Relaxed structures: Cr3C2

Films of Cr3C2 with (110) faces were cut to different thicknesses. Each has the bulk's composition, and bare surfaces. The in-plane lattice was held at the bulk's, and all atoms relaxed.

The (110) surface of Cr3C2 (Cmcm), 5.3 Å film, relaxed in r2SCAN:
20
Lattice="6.8435 0 0 0 4.796 0 0 0 17.5656" pbc="T T F"
Cr 3.756 3.884 6.768
Cr 6.509 3.884 6.768
C 1.711 3.298 6.868
Cr 5.133 1.542 7.243
C 0.044 0.843 7.291
C 3.378 0.843 7.291
Cr 1.711 0.094 7.845
C 5.133 3.345 8.027
Cr 0.559 2.442 8.331
Cr 2.862 2.442 8.331
Cr 3.981 0.018 9.234
Cr 6.284 0.018 9.234
C 1.711 3.911 9.538
Cr 5.133 2.366 9.721
Cr 1.711 0.918 10.323
C 3.465 1.617 10.275
C 6.8 1.617 10.275
C 5.133 3.959 10.697
Cr 0.335 3.373 10.797
Cr 3.087 3.373 10.797

The (110) surface of Cr3C2 (Cmcm), 5.3 Å film, relaxed in PBEsol:
20
Lattice="6.833 0 0 0 4.7648 0 0 0 17.5656" pbc="T T F"
Cr 3.744 3.856 6.772
Cr 6.505 3.856 6.772
C 1.708 3.257 6.898
C 0.053 0.846 7.289
C 3.364 0.846 7.289
Cr 5.125 1.524 7.253
Cr 1.708 0.095 7.861
C 5.125 3.345 8.023
Cr 0.554 2.421 8.361
Cr 2.862 2.421 8.361
Cr 3.971 0.024 9.204
Cr 6.279 0.024 9.204
C 1.708 3.864 9.542
Cr 5.125 2.35 9.704
Cr 1.708 0.92 10.313
C 3.469 1.599 10.277
C 6.78 1.599 10.277
C 5.125 3.952 10.668
Cr 0.328 3.353 10.794
Cr 3.089 3.353 10.794

The (110) surface of Cr3C2 (Cmcm), 8.0 Å film, relaxed in r2SCAN:
30
Lattice="6.8435 0 0 0 4.796 0 0 0 20.2303" pbc="T T F"
Cr 3.753 3.863 6.727
Cr 6.513 3.863 6.727
C 1.711 3.328 6.792
C 0.044 0.851 7.264
C 3.377 0.851 7.264
Cr 5.133 1.536 7.267
Cr 1.711 0.086 7.794
C 5.133 3.39 8.02
Cr 0.531 2.491 8.343
Cr 2.89 2.491 8.343
Cr 3.924 0.029 9.174
Cr 6.341 0.029 9.174
C 1.711 3.923 9.462
Cr 5.133 2.491 9.75
C 0 1.64 10.115
C 3.422 1.64 10.115
Cr 1.711 0.79 10.48
C 5.133 4.153 10.768
Cr 0.502 3.252 11.057
Cr 2.919 3.252 11.057
Cr 3.953 0.789 11.888
Cr 6.312 0.789 11.888
C 1.711 4.686 12.21
Cr 5.133 3.195 12.436
Cr 1.711 1.744 12.963
C 3.466 2.429 12.966
C 6.799 2.429 12.966
C 5.133 4.749 13.439
Cr 0.331 4.214 13.503
Cr 3.091 4.214 13.503

The (110) surface of Cr3C2 (Cmcm), 8.0 Å film, relaxed in PBEsol:
30
Lattice="6.833 0 0 0 4.7648 0 0 0 20.2303" pbc="T T F"
Cr 3.735 3.843 6.743
Cr 6.514 3.843 6.743
C 1.708 3.284 6.836
C 0.052 0.86 7.274
C 3.364 0.86 7.274
Cr 5.125 1.535 7.296
Cr 1.708 0.088 7.828
C 5.125 3.403 8.03
Cr 0.526 2.472 8.375
Cr 2.891 2.472 8.375
Cr 3.914 0.027 9.165
Cr 6.335 0.027 9.165
C 1.708 3.868 9.484
Cr 5.125 2.477 9.752
C 0 1.63 10.115
C 3.417 1.63 10.115
Cr 1.708 0.782 10.478
C 5.125 4.155 10.746
Cr 0.498 3.233 11.065
Cr 2.919 3.233 11.065
Cr 3.942 0.787 11.855
Cr 6.307 0.787 11.855
C 1.708 4.621 12.201
Cr 5.125 3.171 12.402
Cr 1.708 1.724 12.934
C 3.469 2.399 12.956
C 6.781 2.399 12.956
C 5.125 4.739 13.394
Cr 0.319 4.181 13.488
Cr 3.098 4.181 13.488

The (110) surface of Cr3C2 (Cmcm), 10.7 Å film, relaxed in r2SCAN:
40
Lattice="6.8435 0 0 0 4.796 0 0 0 22.895" pbc="T T F"
Cr 3.746 3.871 6.714
Cr 6.52 3.871 6.714
C 1.711 3.327 6.791
Cr 5.133 1.557 7.245
C 0.039 0.854 7.257
C 3.382 0.854 7.257
Cr 1.711 0.102 7.797
C 5.133 3.398 8.008
Cr 0.53 2.507 8.348
Cr 2.892 2.507 8.348
Cr 3.956 0.035 9.153
Cr 6.309 0.035 9.153
C 1.711 3.877 9.444
Cr 5.133 2.493 9.741
C 0 1.643 10.106
C 3.421 1.643 10.106
Cr 1.711 0.753 10.377
C 5.133 4.161 10.78
Cr 0.44 3.303 11.048
Cr 2.982 3.303 11.048
Cr 3.862 0.798 11.847
Cr 6.403 0.798 11.847
C 1.711 4.736 12.115
Cr 5.133 3.348 12.518
C 0 2.458 12.789
C 3.422 2.458 12.789
Cr 1.711 1.607 13.154
C 5.133 0.224 13.451
Cr 0.535 4.065 13.742
Cr 2.887 4.065 13.742
Cr 3.952 1.594 14.547
Cr 6.313 1.594 14.547
C 1.711 0.703 14.887
Cr 5.133 3.998 15.098
Cr 1.711 2.544 15.65
C 3.461 3.247 15.638
C 6.804 3.247 15.638
C 5.133 0.773 16.104
Cr 0.324 0.229 16.181
Cr 3.098 0.229 16.181

The (110) surface of Cr3C2 (Cmcm), 10.7 Å film, relaxed in PBEsol:
40
Lattice="6.833 0 0 0 4.7648 0 0 0 22.895" pbc="T T F"
Cr 3.735 3.848 6.739
Cr 6.514 3.848 6.739
C 1.708 3.283 6.84
C 0.047 0.858 7.279
C 3.37 0.858 7.279
Cr 5.125 1.548 7.287
Cr 1.708 0.098 7.832
C 5.125 3.401 8.031
Cr 0.524 2.485 8.383
Cr 2.893 2.485 8.383
Cr 3.938 0.032 9.16
Cr 6.312 0.032 9.16
C 1.708 3.833 9.471
Cr 5.125 2.478 9.756
C 0.001 1.634 10.114
C 3.415 1.634 10.114
Cr 1.708 0.75 10.39
C 5.125 4.162 10.772
Cr 0.444 3.283 11.056
Cr 2.973 3.283 11.056
Cr 3.86 0.791 11.839
Cr 6.389 0.791 11.839
C 1.708 4.677 12.123
Cr 5.125 3.323 12.505
C 3.418 2.44 12.781
C 6.832 2.44 12.781
Cr 1.708 1.596 13.139
C 5.125 0.241 13.424
Cr 0.521 4.042 13.735
Cr 2.895 4.042 13.735
Cr 3.94 1.589 14.512
Cr 6.309 1.589 14.512
C 1.708 0.673 14.864
Cr 5.125 3.976 15.063
Cr 1.708 2.526 15.608
C 3.463 3.216 15.616
C 6.786 3.216 15.616
C 5.125 0.791 16.055
Cr 0.319 0.226 16.156
Cr 3.098 0.226 16.156
